Relaxed structures: YB4

The amount of Br in YB4 was varied, by putting it in place of one B atom (site 2 of 3) in cells of 40 and 20 atoms. In each cell the atoms and the lattice relaxed.

Br substituting for B (site 2 of 3) in YB4 (P4/mbm), 3.12% Br, relaxed in r2SCAN (VASP):
{"group": "Imm2", "cell": {"a": 8.178, "b": 10.173, "c": 10.204}, "sites": [["B", "2a", 0, 0, 0.4134], ["B", "2a", 0, 0, 0.5878], ["B", "2b", 0, 0.5, 0.1424], ["B", "4d", 0, 0.0875, 0.9983], ["B", "4d", 0, 0.1397, 0.3187], ["B", "4d", 0, 0.1437, 0.6813], ["B", "4d", 0, 0.1783, 0.8562], ["B", "4d", 0, 0.1799, 0.1422], ["B", "4d", 0, 0.314, 0.3567], ["B", "4d", 0, 0.318, 0.6385], ["B", "4d", 0, 0.3406, 0.8053], ["B", "4d", 0, 0.3497, 0.1853], ["B", "4d", 0, 0.4104, 0.4974], ["B", "8e", 0.1489, 0.2456, 0.2509], ["B", "8e", 0.1527, 0.2482, 0.749], ["Br", "2b", 0, 0.5, 0.9164], ["Y", "4c", 0.235, 0, 0.1708], ["Y", "4c", 0.2455, 0.5, 0.3154], ["Y", "8e", 0.2302, 0.1935, 0.502]]}

Br substituting for B (site 2 of 3) in YB4 (P4/mbm), 3.12% Br, relaxed in PBEsol (GPAW):
{"group": "Imm2", "cell": {"a": 8.113, "b": 10.111, "c": 10.128}, "sites": [["B", "2a", 0, 0, 0.4142], ["B", "2a", 0, 0, 0.5874], ["B", "2b", 0, 0.5, 0.1395], ["B", "4d", 0, 0.0867, 0.9982], ["B", "4d", 0, 0.1393, 0.3187], ["B", "4d", 0, 0.1431, 0.6811], ["B", "4d", 0, 0.1783, 0.8566], ["B", "4d", 0, 0.1791, 0.1415], ["B", "4d", 0, 0.3147, 0.3566], ["B", "4d", 0, 0.3187, 0.6387], ["B", "4d", 0, 0.3424, 0.8069], ["B", "4d", 0, 0.3492, 0.184], ["B", "4d", 0, 0.4112, 0.4972], ["B", "8e", 0.1489, 0.2454, 0.2506], ["B", "8e", 0.1523, 0.2483, 0.749], ["Br", "2b", 0, 0.5, 0.9208], ["Y", "4c", 0.2365, 0, 0.172], ["Y", "4c", 0.2466, 0.5, 0.3145], ["Y", "8e", 0.2298, 0.1948, 0.5018]]}

Br substituting for B (site 2 of 3) in YB4 (P4/mbm), 6.25% Br, relaxed in r2SCAN (VASP):
{"group": "Amm2", "cell": {"a": 4.11, "b": 10.411, "c": 10.405}, "sites": [["B", "2b", 0.5, 0, 0.1466], ["B", "4e", 0.5, 0.0905, 0.4961], ["B", "4e", 0.5, 0.149, 0.1854], ["B", "4e", 0.5, 0.1549, 0.8034], ["B", "4e", 0.5, 0.1814, 0.6378], ["B", "4e", 0.5, 0.1847, 0.3558], ["B", "8f", 0.1968, 0.2478, 0.7498], ["Br", "2b", 0.5, 0, 0.9137], ["Y", "2a", 0, 0, 0.3115], ["Y", "2a", 0, 0, 0.6594], ["Y", "4d", 0, 0.2123, 0.0062]]}

Br substituting for B (site 2 of 3) in YB4 (P4/mbm), 6.25% Br, relaxed in PBEsol (GPAW):
{"group": "Amm2", "cell": {"a": 4.08, "b": 10.362, "c": 10.29}, "sites": [["B", "2b", 0.5, 0, 0.1439], ["B", "4e", 0.5, 0.0887, 0.4959], ["B", "4e", 0.5, 0.1497, 0.1835], ["B", "4e", 0.5, 0.1538, 0.8054], ["B", "4e", 0.5, 0.1801, 0.6377], ["B", "4e", 0.5, 0.1836, 0.3557], ["B", "8f", 0.1974, 0.2478, 0.7494], ["Br", "2b", 0.5, 0, 0.9194], ["Y", "2a", 0, 0, 0.3109], ["Y", "2a", 0, 0, 0.6627], ["Y", "4d", 0, 0.2145, 0.0046]]}
